Relaxed structures: InAlAsSb

In InAlAsSb, one In atom in 8 (next to 1 As and 3 Sb) was replaced by Mg, Sn or Pb. All runs used one cell of 32 atoms, in which the atoms and the lattice relaxed.

InAlAsSb (P3m1), relaxed in r2SCAN (our DFT code):
{"group": "P3m1", "cell": {"a": 4.321, "c": 14.258}, "sites": [["Al", "1b", "1/3", "2/3", 0.0072], ["Al", "1b", "1/3", "2/3", 0.5055], ["As", "1b", "1/3", "2/3", 0.3326], ["As", "1c", "2/3", "1/3", 0.5542], ["In", "1c", "2/3", "1/3", 0.2694], ["In", "1c", "2/3", "1/3", 0.7399], ["Sb", "1b", "1/3", "2/3", 0.8206], ["Sb", "1c", "2/3", "1/3", 0.0706]]}

InAlAsSb (P3m1), relaxed in PBEsol (our DFT code):
{"group": "P3m1", "cell": {"a": 4.308, "c": 14.204}, "sites": [["Al", "1c", "2/3", "1/3", 0.494], ["Al", "1c", "2/3", "1/3", 0.9925], ["As", "1a", 0, 0, 0.4463], ["As", "1c", "2/3", "1/3", 0.6676], ["In", "1a", 0, 0, 0.2608], ["In", "1a", 0, 0, 0.7302], ["Sb", "1a", 0, 0, 0.929], ["Sb", "1c", "2/3", "1/3", 0.1796]]}

InAlAsSb (P3m1), relaxed in BEEF-vdW (VASP):
{"group": "P3m1", "cell": {"a": 4.388, "c": 14.512}, "sites": [["Al", "1c", "2/3", "1/3", 0.4946], ["Al", "1c", "2/3", "1/3", 0.9928], ["As", "1a", 0, 0, 0.4461], ["As", "1c", "2/3", "1/3", 0.6669], ["In", "1a", 0, 0, 0.2602], ["In", "1a", 0, 0, 0.7307], ["Sb", "1a", 0, 0, 0.93], ["Sb", "1c", "2/3", "1/3", 0.1788]]}

InAlAsSb (P3m1), relaxed in r2SCAN+rVV10 (our DFT code):
{"group": "P3m1", "cell": {"a": 4.303, "c": 14.21}, "sites": [["Al", "1c", "2/3", "1/3", 0.4943], ["Al", "1c", "2/3", "1/3", 0.9928], ["As", "1a", 0, 0, 0.4459], ["As", "1c", "2/3", "1/3", 0.6674], ["In", "1a", 0, 0, 0.2603], ["In", "1a", 0, 0, 0.7306], ["Sb", "1a", 0, 0, 0.9292], ["Sb", "1c", "2/3", "1/3", 0.1793]]}

InAlAsSb (P3m1), relaxed in PBE0-1/3 (our DFT code):
{"group": "P3m1", "cell": {"a": 4.3, "c": 14.2}, "sites": [["Al", "1c", "2/3", "1/3", 0.4946], ["Al", "1c", "2/3", "1/3", 0.9929], ["As", "1a", 0, 0, 0.4453], ["As", "1c", "2/3", "1/3", 0.668], ["In", "1a", 0, 0, 0.2598], ["In", "1a", 0, 0, 0.7307], ["Sb", "1a", 0, 0, 0.9292], ["Sb", "1c", "2/3", "1/3", 0.1796]]}

Mg substituting for In (next to 1 As and 3 Sb) in InAlAsSb (P3m1), 1 in 8, spin-polarized, relaxed in r2SCAN (our DFT code):
{"group": "P3m1", "cell": {"a": 8.573, "c": 14.361}, "sites": [["Al", "1b", "1/3", "2/3", 0.4923], ["Al", "1b", "1/3", "2/3", 0.9946], ["Al", "3d", 0.3329, 0.1664, 0.9924], ["Al", "3d", 0.3352, 0.1676, 0.4959], ["As", "1b", "1/3", "2/3", 0.6648], ["As", "1c", "2/3", "1/3", 0.4511], ["As", "3d", 0.166, 0.3321, 0.4443], ["As", "3d", 0.3318, 0.1659, 0.6676], ["In", "1c", "2/3", "1/3", 0.7293], ["In", "3d", 0.1626, 0.3251, 0.2593], ["In", "3d", 0.1672, 0.3344, 0.7309], ["Mg", "1c", "2/3", "1/3", 0.2741], ["Sb", "1b", "1/3", "2/3", 0.1802], ["Sb", "1c", "2/3", "1/3", 0.9268], ["Sb", "3d", 0.1672, 0.3344, 0.9283], ["Sb", "3d", 0.3484, 0.1742, 0.1768]]}

Mg substituting for In (next to 1 As and 3 Sb) in InAlAsSb (P3m1), 1 in 8, spin-polarized, relaxed in PBEsol (our DFT code):
{"group": "P3m1", "cell": {"a": 8.541, "c": 14.303}, "sites": [["Al", "1b", "1/3", "2/3", 0.491], ["Al", "1b", "1/3", "2/3", 0.9959], ["Al", "3d", 0.3332, 0.1666, 0.9919], ["Al", "3d", 0.3336, 0.1668, 0.4957], ["As", "1b", "1/3", "2/3", 0.6644], ["As", "1c", "2/3", "1/3", 0.4544], ["As", "3d", 0.1659, 0.3318, 0.4437], ["As", "3d", 0.331, 0.1655, 0.668], ["In", "1c", "2/3", "1/3", 0.7283], ["In", "3d", 0.1614, 0.3228, 0.2585], ["In", "3d", 0.1675, 0.335, 0.7312], ["Mg", "1c", "2/3", "1/3", 0.2776], ["Sb", "1b", "1/3", "2/3", 0.1816], ["Sb", "1c", "2/3", "1/3", 0.9256], ["Sb", "3d", 0.1676, 0.3351, 0.9283], ["Sb", "3d", 0.352, 0.176, 0.1766]]}

Mg substituting for In (next to 1 As and 3 Sb) in InAlAsSb (P3m1), 1 in 8, spin-polarized, relaxed in BEEF-vdW (VASP):
{"group": "P3m1", "cell": {"a": 8.702, "c": 14.617}, "sites": [["Al", "1b", "1/3", "2/3", 0.4923], ["Al", "1b", "1/3", "2/3", 0.9947], ["Al", "3d", 0.333, 0.1665, 0.9923], ["Al", "3d", 0.3351, 0.1675, 0.496], ["As", "1b", "1/3", "2/3", 0.6642], ["As", "1c", "2/3", "1/3", 0.4509], ["As", "3d", 0.166, 0.332, 0.4446], ["As", "3d", 0.3318, 0.1659, 0.6669], ["In", "1c", "2/3", "1/3", 0.7293], ["In", "3d", 0.1621, 0.3241, 0.2593], ["In", "3d", 0.1672, 0.3345, 0.731], ["Mg", "1c", "2/3", "1/3", 0.2754], ["Sb", "1b", "1/3", "2/3", 0.1796], ["Sb", "1c", "2/3", "1/3", 0.9273], ["Sb", "3d", 0.1672, 0.3345, 0.929], ["Sb", "3d", 0.3511, 0.1755, 0.1762]]}

Mg substituting for In (next to 1 As and 3 Sb) in InAlAsSb (P3m1), 1 in 8, spin-polarized, relaxed in r2SCAN+rVV10 (our DFT code):
{"group": "P3m1", "cell": {"a": 8.536, "c": 14.319}, "sites": [["Al", "1c", "2/3", "1/3", 0.005], ["Al", "1c", "2/3", "1/3", 0.508], ["Al", "3d", 0.1659, 0.3319, 0.5041], ["Al", "3d", 0.1669, 0.3337, 0.0077], ["As", "1a", 0, 0, 0.5482], ["As", "1c", "2/3", "1/3", 0.3354], ["As", "3d", 0.0014, 0.5007, 0.5558], ["As", "3d", 0.1676, 0.3351, 0.3324], ["In", "1a", 0, 0, 0.2709], ["In", "3d", 0.0088, 0.5044, 0.7407], ["In", "3d", 0.5006, 0.0013, 0.2689], ["Mg", "1a", 0, 0, 0.7249], ["Sb", "1a", 0, 0, 0.0737], ["Sb", "1c", "2/3", "1/3", 0.8195], ["Sb", "3d", 0.1586, 0.3173, 0.8234], ["Sb", "3d", 0.5007, 0.0013, 0.0718]]}

Mg substituting for In (next to 1 As and 3 Sb) in InAlAsSb (P3m1), 1 in 8, spin-polarized, relaxed in HSE06 (VASP):
{"group": "P3m1", "cell": {"a": 8.559, "c": 14.349}, "sites": [["Al", "1b", "1/3", "2/3", 0.4922], ["Al", "1b", "1/3", "2/3", 0.9948], ["Al", "3d", 0.3332, 0.1666, 0.9922], ["Al", "3d", 0.3347, 0.1673, 0.4961], ["As", "1b", "1/3", "2/3", 0.6649], ["As", "1c", "2/3", "1/3", 0.4519], ["As", "3d", 0.166, 0.3319, 0.4439], ["As", "3d", 0.3316, 0.1658, 0.6679], ["In", "1c", "2/3", "1/3", 0.7289], ["In", "3d", 0.1622, 0.3243, 0.259], ["In", "3d", 0.1673, 0.3345, 0.7309], ["Mg", "1c", "2/3", "1/3", 0.2753], ["Sb", "1b", "1/3", "2/3", 0.1805], ["Sb", "1c", "2/3", "1/3", 0.9263], ["Sb", "3d", 0.1673, 0.3345, 0.9283], ["Sb", "3d", 0.3499, 0.175, 0.1768]]}

Mg substituting for In (next to 1 As and 3 Sb) in InAlAsSb (P3m1), 1 in 8, spin-polarized, relaxed in PBE0-1/3 (VASP):
{"group": "P3m1", "cell": {"a": 8.518, "c": 14.267}, "sites": [["Al", "1c", "2/3", "1/3", 0.0055], ["Al", "1c", "2/3", "1/3", 0.5078], ["Al", "3d", 0.166, 0.3321, 0.5039], ["Al", "3d", 0.1667, 0.3334, 0.008], ["As", "1a", 0, 0, 0.5478], ["As", "1c", "2/3", "1/3", 0.3348], ["As", "3d", 0.0014, 0.5007, 0.556], ["As", "3d", 0.1676, 0.3352, 0.3319], ["In", "1a", 0, 0, 0.2714], ["In", "3d", 0.0087, 0.5044, 0.7408], ["In", "3d", 0.5006, 0.0012, 0.2692], ["Mg", "1a", 0, 0, 0.7245], ["Sb", "1a", 0, 0, 0.074], ["Sb", "1c", "2/3", "1/3", 0.8195], ["Sb", "3d", 0.1586, 0.3172, 0.8232], ["Sb", "3d", 0.5006, 0.0012, 0.0718]]}

Sn substituting for In (next to 1 As and 3 Sb) in InAlAsSb (P3m1), 1 in 8, relaxed in r2SCAN (our DFT code):
{"group": "P3m1", "cell": {"a": 8.672, "c": 14.264}, "sites": [["Al", "1c", "2/3", "1/3", 0.0098], ["Al", "1c", "2/3", "1/3", 0.5035], ["Al", "3d", 0.167, 0.3341, 0.0091], ["Al", "3d", 0.1673, 0.3347, 0.5053], ["As", "1a", 0, 0, 0.5541], ["As", "1c", "2/3", "1/3", 0.331], ["As", "3d", 0.1664, 0.3328, 0.3322], ["As", "3d", 0.5003, 0.0006, 0.5519], ["In", "1a", 0, 0, 0.2704], ["In", "3d", 0.0004, 0.5002, 0.2713], ["In", "3d", 0.5028, 0.0057, 0.7363], ["Sb", "1a", 0, 0, 0.0702], ["Sb", "1c", "2/3", "1/3", 0.8224], ["Sb", "3d", 0.1711, 0.3421, 0.821], ["Sb", "3d", 0.5001, 0.0001, 0.0715], ["Sn", "1a", 0, 0, 0.7435]]}

Sn substituting for In (next to 1 As and 3 Sb) in InAlAsSb (P3m1), 1 in 8, relaxed in PBEsol (our DFT code):
{"group": "P3m1", "cell": {"a": 8.646, "c": 14.183}, "sites": [["Al", "1b", "1/3", "2/3", 0.4967], ["Al", "1b", "1/3", "2/3", 0.9889], ["Al", "3d", 0.3324, 0.1662, 0.9911], ["Al", "3d", 0.3326, 0.1663, 0.4938], ["As", "1b", "1/3", "2/3", 0.6701], ["As", "1c", "2/3", "1/3", 0.4449], ["As", "3d", 0.1671, 0.3342, 0.4491], ["As", "3d", 0.3344, 0.1672, 0.6679], ["In", "1c", "2/3", "1/3", 0.7299], ["In", "3d", 0.1662, 0.3324, 0.7283], ["In", "3d", 0.1703, 0.3406, 0.2645], ["Sb", "1b", "1/3", "2/3", 0.1769], ["Sb", "1c", "2/3", "1/3", 0.93], ["Sb", "3d", 0.1665, 0.333, 0.9282], ["Sb", "3d", 0.3225, 0.1613, 0.1796], ["Sn", "1c", "2/3", "1/3", 0.2552]]}

Sn substituting for In (next to 1 As and 3 Sb) in InAlAsSb (P3m1), 1 in 8, relaxed in BEEF-vdW (VASP):
{"group": "P3m1", "cell": {"a": 8.801, "c": 14.516}, "sites": [["Al", "1c", "2/3", "1/3", 0.0099], ["Al", "1c", "2/3", "1/3", 0.5034], ["Al", "3d", 0.167, 0.3339, 0.0089], ["Al", "3d", 0.1672, 0.3344, 0.505], ["As", "1a", 0, 0, 0.5539], ["As", "1c", "2/3", "1/3", 0.3315], ["As", "3d", 0.1664, 0.3329, 0.3326], ["As", "3d", 0.5003, 0.0005, 0.5515], ["In", "1a", 0, 0, 0.2701], ["In", "3d", 0.0004, 0.5002, 0.2709], ["In", "3d", 0.5031, 0.0062, 0.7363], ["Sb", "1a", 0, 0, 0.0697], ["Sb", "1c", "2/3", "1/3", 0.8232], ["Sb", "3d", 0.1715, 0.343, 0.8217], ["Sb", "3d", 0.5, 0, 0.0709], ["Sn", "1a", 0, 0, 0.7443]]}

Sn substituting for In (next to 1 As and 3 Sb) in InAlAsSb (P3m1), 1 in 8, relaxed in r2SCAN+rVV10 (our DFT code):
{"group": "P3m1", "cell": {"a": 8.628, "c": 14.223}, "sites": [["Al", "1c", "2/3", "1/3", 0.0099], ["Al", "1c", "2/3", "1/3", 0.5038], ["Al", "3d", 0.1671, 0.3342, 0.0088], ["Al", "3d", 0.1672, 0.3345, 0.5055], ["As", "1a", 0, 0, 0.5538], ["As", "1c", "2/3", "1/3", 0.3313], ["As", "3d", 0.1663, 0.3327, 0.3325], ["As", "3d", 0.5003, 0.0006, 0.5516], ["In", "1a", 0, 0, 0.2699], ["In", "3d", 0.0005, 0.5002, 0.2711], ["In", "3d", 0.5029, 0.0059, 0.7359], ["Sb", "1a", 0, 0, 0.0703], ["Sb", "1c", "2/3", "1/3", 0.8227], ["Sb", "3d", 0, 0.5, 0.0718], ["Sb", "3d", 0.1712, 0.3425, 0.8211], ["Sn", "1a", 0, 0, 0.7433]]}

Sn substituting for In (next to 1 As and 3 Sb) in InAlAsSb (P3m1), 1 in 8, relaxed in HSE06 (VASP):
{"group": "P3m1", "cell": {"a": 8.645, "c": 14.283}, "sites": [["Al", "1b", "1/3", "2/3", 0.4954], ["Al", "1b", "1/3", "2/3", 0.9915], ["Al", "3d", 0.3321, 0.1661, 0.9912], ["Al", "3d", 0.3326, 0.1663, 0.4951], ["As", "1b", "1/3", "2/3", 0.668], ["As", "1c", "2/3", "1/3", 0.4485], ["As", "3d", 0.1668, 0.3337, 0.4471], ["As", "3d", 0.3333, 0.1666, 0.6678], ["In", "1c", "2/3", "1/3", 0.7294], ["In", "3d", 0.1667, 0.3335, 0.7296], ["In", "3d", 0.1687, 0.3374, 0.2628], ["Sb", "1b", "1/3", "2/3", 0.1786], ["Sb", "1c", "2/3", "1/3", 0.9291], ["Sb", "3d", 0.1669, 0.3337, 0.9285], ["Sb", "3d", 0.3253, 0.1627, 0.1783], ["Sn", "1c", "2/3", "1/3", 0.2579]]}

Pb substituting for In (next to 1 As and 3 Sb) in InAlAsSb (P3m1), 1 in 8, relaxed in r2SCAN (our DFT code):
{"group": "P3m1", "cell": {"a": 8.658, "c": 14.37}, "sites": [["Al", "1c", "2/3", "1/3", 0.0074], ["Al", "1c", "2/3", "1/3", 0.5052], ["Al", "3d", 0.1671, 0.3342, 0.503], ["Al", "3d", 0.1675, 0.335, 0.0102], ["As", "1a", 0, 0, 0.5426], ["As", "1c", "2/3", "1/3", 0.3334], ["As", "3d", 0.0002, 0.5001, 0.5537], ["As", "3d", 0.1672, 0.3345, 0.3314], ["In", "1a", 0, 0, 0.2703], ["In", "3d", 0.5005, 0.0011, 0.2696], ["In", "3d", 0.5012, 0.0025, 0.738], ["Pb", "1a", 0, 0, 0.7402], ["Sb", "1a", 0, 0, 0.0712], ["Sb", "1c", "2/3", "1/3", 0.821], ["Sb", "3d", 0.1734, 0.3468, 0.825], ["Sb", "3d", 0.5008, 0.0017, 0.072]]}

Pb substituting for In (next to 1 As and 3 Sb) in InAlAsSb (P3m1), 1 in 8, relaxed in PBEsol (our DFT code):
{"group": "P3m1", "cell": {"a": 8.648, "c": 14.241}, "sites": [["Al", "1b", "1/3", "2/3", 0.4955], ["Al", "1b", "1/3", "2/3", 0.9906], ["Al", "3d", 0.3311, 0.1656, 0.99], ["Al", "3d", 0.3334, 0.1667, 0.4951], ["As", "1b", "1/3", "2/3", 0.6685], ["As", "1c", "2/3", "1/3", 0.4503], ["As", "3d", 0.1668, 0.3336, 0.4489], ["As", "3d", 0.3339, 0.1669, 0.6688], ["In", "1c", "2/3", "1/3", 0.7309], ["In", "3d", 0.1667, 0.3335, 0.7289], ["In", "3d", 0.1698, 0.3395, 0.2645], ["Pb", "1c", "2/3", "1/3", 0.2544], ["Sb", "1b", "1/3", "2/3", 0.1781], ["Sb", "1c", "2/3", "1/3", 0.9304], ["Sb", "3d", 0.1672, 0.3345, 0.9274], ["Sb", "3d", 0.3145, 0.1572, 0.1768]]}

Pb substituting for In (next to 1 As and 3 Sb) in InAlAsSb (P3m1), 1 in 8, relaxed in BEEF-vdW (VASP):
{"group": "P3m1", "cell": {"a": 8.807, "c": 14.578}, "sites": [["Al", "1b", "1/3", "2/3", 0.4953], ["Al", "1b", "1/3", "2/3", 0.9916], ["Al", "3d", 0.3314, 0.1657, 0.9902], ["Al", "3d", 0.3331, 0.1666, 0.4961], ["As", "1b", "1/3", "2/3", 0.6669], ["As", "1c", "2/3", "1/3", 0.4525], ["As", "3d", 0.1667, 0.3334, 0.4482], ["As", "3d", 0.333, 0.1665, 0.6679], ["In", "1c", "2/3", "1/3", 0.7306], ["In", "3d", 0.1669, 0.3338, 0.7297], ["In", "3d", 0.1692, 0.3384, 0.2636], ["Pb", "1c", "2/3", "1/3", 0.2557], ["Sb", "1b", "1/3", "2/3", 0.1779], ["Sb", "1c", "2/3", "1/3", 0.9306], ["Sb", "3d", 0.1673, 0.3346, 0.9284], ["Sb", "3d", 0.3158, 0.1579, 0.1755]]}

Pb substituting for In (next to 1 As and 3 Sb) in InAlAsSb (P3m1), 1 in 8, relaxed in r2SCAN+rVV10 (our DFT code):
{"group": "P3m1", "cell": {"a": 8.622, "c": 14.319}, "sites": [["Al", "1c", "2/3", "1/3", 0.0075], ["Al", "1c", "2/3", "1/3", 0.5052], ["Al", "3d", 0.1671, 0.3342, 0.5032], ["Al", "3d", 0.1675, 0.335, 0.0103], ["As", "1a", 0, 0, 0.543], ["As", "1c", "2/3", "1/3", 0.3333], ["As", "3d", 0.0003, 0.5001, 0.5534], ["As", "3d", 0.1672, 0.3344, 0.3314], ["In", "1a", 0, 0, 0.2702], ["In", "3d", 0.5005, 0.0011, 0.2696], ["In", "3d", 0.5013, 0.0026, 0.7377], ["Pb", "1a", 0, 0, 0.7403], ["Sb", "1a", 0, 0, 0.0713], ["Sb", "1c", "2/3", "1/3", 0.8211], ["Sb", "3d", 0.1735, 0.347, 0.825], ["Sb", "3d", 0.5009, 0.0018, 0.0722]]}

Pb substituting for In (next to 1 As and 3 Sb) in InAlAsSb (P3m1), 1 in 8, relaxed in HSE06 (VASP):
{"group": "P3m1", "cell": {"a": 8.653, "c": 14.331}, "sites": [["Al", "1b", "1/3", "2/3", 0.4948], ["Al", "1b", "1/3", "2/3", 0.9924], ["Al", "3d", 0.331, 0.1655, 0.9903], ["Al", "3d", 0.3332, 0.1666, 0.4962], ["As", "1b", "1/3", "2/3", 0.6671], ["As", "1c", "2/3", "1/3", 0.4541], ["As", "3d", 0.1666, 0.3333, 0.4468], ["As", "3d", 0.3327, 0.1664, 0.6686], ["In", "1c", "2/3", "1/3", 0.73], ["In", "3d", 0.1671, 0.3341, 0.7301], ["In", "3d", 0.1684, 0.3367, 0.2626], ["Pb", "1c", "2/3", "1/3", 0.2573], ["Sb", "1b", "1/3", "2/3", 0.1793], ["Sb", "1c", "2/3", "1/3", 0.9295], ["Sb", "3d", 0.1674, 0.3349, 0.9279], ["Sb", "3d", 0.3178, 0.1589, 0.1759]]}
